Relaxed structures: TiMnGa2

Films of TiMnGa2 with (110) faces were cut to different thicknesses. Each has the bulk's composition, and bare surfaces. Indices refer to the conventional cell of the ordered crystal (Pmmm). On the tetragonal axes of the simpler crystal in which Ti and Mn aren't told apart, (110) is of the type {101}. The in-plane lattice was held at the bulk's, and all atoms relaxed.

The (110) surface of TiMnGa2 (Pmmm), 4.4 Å film, spin-polarized, relaxed in PBEsol (GPAW):
8
Lattice="5.4996 0 0 0 4.6549 0 0 0 15.2006" pbc="T T F"
Ga 1.317 3.048 6.383
Ga 4.183 3.048 6.383
Mn 0 0.731 6.545
Ti 2.75 0.727 6.525
Mn 0 3.827 8.656
Ti 2.75 3.831 8.676
Ga 1.317 1.509 8.817
Ga 4.183 1.509 8.817

The (110) surface of TiMnGa2 (Pmmm), 6.6 Å film, spin-polarized, relaxed in PBEsol (GPAW):
12
Lattice="5.4996 0 0 0 4.6549 0 0 0 17.4011" pbc="T T F"
Ga 1.309 3.018 6.342
Ga 4.191 3.018 6.342
Ti 2.75 0.696 6.495
Mn 0 0.665 6.634
Ga 1.343 1.487 8.701
Ga 4.157 1.487 8.701
Mn 0 3.814 8.701
Ti 2.75 3.814 8.701
Mn 0 2.308 10.767
Ti 2.75 2.278 10.906
Ga 1.309 4.61 11.059
Ga 4.191 4.61 11.059

The (110) surface of TiMnGa2 (Pmmm), 8.8 Å film, spin-polarized, relaxed in PBEsol (GPAW):
16
Lattice="5.4996 0 0 0 4.6549 0 0 0 19.6017" pbc="T T F"
Ga 1.294 3.057 6.316
Ga 4.206 3.057 6.316
Ti 2.75 0.75 6.472
Mn 0 0.672 6.639
Ga 1.329 1.5 8.685
Ga 4.171 1.5 8.685
Ti 2.75 3.822 8.66
Mn 0 3.79 8.754
Mn 0 2.254 10.848
Ti 2.75 2.222 10.941
Ga 1.329 4.545 10.917
Ga 4.171 4.545 10.917
Mn 0 0.717 12.962
Ti 2.75 0.639 13.13
Ga 1.294 2.987 13.285
Ga 4.206 2.987 13.285
